Relaxed structures: NbCo2Al

In NbCo2Al, one Nb atom in 8 was replaced by Ag, Cd or In. All runs used one cell of 32 atoms, in which the atoms and the lattice relaxed.

Ag substituting for Nb in NbCo2Al (Fm-3m), 1 in 8, spin-polarized, relaxed in r2SCAN (VASP):
{"group": "Fm-3m", "cell": {"a": 11.847}, "sites": [["Ag", "4a", 0, 0, 0], ["Al", "8c", 0.25, 0.25, 0.25], ["Al", "24e", 0, 0, 0.2478], ["Co", "32f", 0.1246, 0.1246, 0.3754], ["Co", "32f", 0.1283, 0.1283, 0.1283], ["Nb", "4b", 0, 0, 0.5], ["Nb", "24d", 0, 0.25, 0.25]]}

Ag substituting for Nb in NbCo2Al (Fm-3m), 1 in 8, spin-polarized, relaxed in PBEsol (VASP):
{"group": "Fm-3m", "cell": {"a": 11.757}, "sites": [["Ag", "4a", 0, 0, 0], ["Al", "8c", 0.25, 0.25, 0.25], ["Al", "24e", 0, 0, 0.2463], ["Co", "32f", 0.1242, 0.1242, 0.3758], ["Co", "32f", 0.1293, 0.1293, 0.1293], ["Nb", "4b", 0, 0, 0.5], ["Nb", "24d", 0, 0.25, 0.25]]}

Cd substituting for Nb in NbCo2Al (Fm-3m), 1 in 8, spin-polarized, relaxed in r2SCAN (VASP):
{"group": "Fm-3m", "cell": {"a": 11.859}, "sites": [["Al", "8c", 0.25, 0.25, 0.25], ["Al", "24e", 0, 0, 0.2491], ["Cd", "4a", 0, 0, 0], ["Co", "32f", 0.1247, 0.1247, 0.3753], ["Co", "32f", 0.129, 0.129, 0.129], ["Nb", "4b", 0, 0, 0.5], ["Nb", "24d", 0, 0.25, 0.25]]}

Cd substituting for Nb in NbCo2Al (Fm-3m), 1 in 8, spin-polarized, relaxed in PBEsol (VASP):
{"group": "Fm-3m", "cell": {"a": 11.78}, "sites": [["Al", "8c", 0.25, 0.25, 0.25], ["Al", "24e", 0, 0, 0.2492], ["Cd", "4a", 0, 0, 0], ["Co", "32f", 0.1245, 0.1245, 0.3755], ["Co", "32f", 0.1291, 0.1291, 0.1291], ["Nb", "4b", 0, 0, 0.5], ["Nb", "24d", 0, 0.25, 0.25]]}

In substituting for Nb in NbCo2Al (Fm-3m), 1 in 8, spin-polarized, relaxed in r2SCAN (VASP):
{"group": "Fm-3m", "cell": {"a": 11.868}, "sites": [["Al", "8c", 0.25, 0.25, 0.25], ["Al", "24e", 0, 0, 0.2509], ["Co", "32f", 0.1248, 0.1248, 0.3752], ["Co", "32f", 0.1279, 0.1279, 0.1279], ["In", "4a", 0, 0, 0], ["Nb", "4b", 0, 0, 0.5], ["Nb", "24d", 0, 0.25, 0.25]]}

In substituting for Nb in NbCo2Al (Fm-3m), 1 in 8, spin-polarized, relaxed in PBEsol (VASP):
{"group": "Fm-3m", "cell": {"a": 11.79}, "sites": [["Al", "8c", 0.25, 0.25, 0.25], ["Al", "24e", 0, 0, 0.2511], ["Co", "32f", 0.1248, 0.1248, 0.3752], ["Co", "32f", 0.128, 0.128, 0.128], ["In", "4a", 0, 0, 0], ["Nb", "4b", 0, 0, 0.5], ["Nb", "24d", 0, 0.25, 0.25]]}
